SbAsNb2O8 (P1)

SbAsNb2O8 was built from AsTaO4 (Pc) by replacing 50% of the As by Sb in an ordered pattern, then replacing Ta by Nb.

The geometry is from PBEsol (VASP, 520 eV cutoff). Single-point runs followed with the hybrid HSEsol (VASP). Values from the machine-learned potential PET-OMat-S follow a separate relaxation.

Computing times, on virtual CPUs of a shared Intel Xeon server
Method | k-points | One run
PBEsol (VASP) | 5×5×5 | 4.5 min on 1 CPU
r2SCAN (VASP) | 5×5×5 | 3.3 min on 4 CPUs
HSEsol (VASP) | 3×3×3 | 2.4 min on 16 CPUs
PET-OMat-S | n/a | under 1 s on 1 CPU
One run is the wall time to compute the 12-atom cell from scratch, at fixed geometry with those k-points, plus any analysis of its bands, orbitals and charges, which differs between methods.

Band gap (eV): PBEsol gives 1.77, HSEsol gives 2.79
Formation energy (eV/atom): PBEsol gives −2.139
Volume per atom (Å³): PBEsol gives 12.95, PET-OMat-S gives 13.87
Bulk modulus (GPa): PET-OMat-S gives 61
Harmonic-mean electron mass (m_e): PBEsol gives 1.403
Harmonic-mean hole mass (m_e): PBEsol gives 1.01

In PBEsol the gap is indirect; the valence edge is mainly O p; the conduction edge is mainly Nb d. Local-orbital LDA in the program SIESTA disagrees on the harmonic-mean electron mass, giving 1.998 m_e.

At 0 K, PET-OMat-S finds no imaginary vibration in a supercell of 24 atoms.

data_SbAsNb2O8
_symmetry_space_group_name_H-M 'P1'
_symmetry_Int_Tables_number 1
_cell_length_a 5.166
_cell_length_b 5.501
_cell_length_c 5.528
_cell_angle_alpha 90.96
_cell_angle_beta 90.46
_cell_angle_gamma 98.46
loop_
_atom_site_label
_atom_site_fract_x
_atom_site_fract_y
_atom_site_fract_z
O1 0.195 0.8428 0.1381
O2 0.3479 0.7778 0.6027
O3 0.7339 0.7145 0.3914
O4 0.756 0.6099 0.9155
O5 0.2361 0.3478 0.8813
O6 0.317 0.2719 0.4067
O7 0.7273 0.2159 0.5903
O8 0.7225 0.0987 0.0788
Sb1 0.9719 0.0365 0.802
As1 0.9485 0.5681 0.1919
Nb1 0.4935 0.4872 0.6694
Nb2 0.4941 0.999 0.3318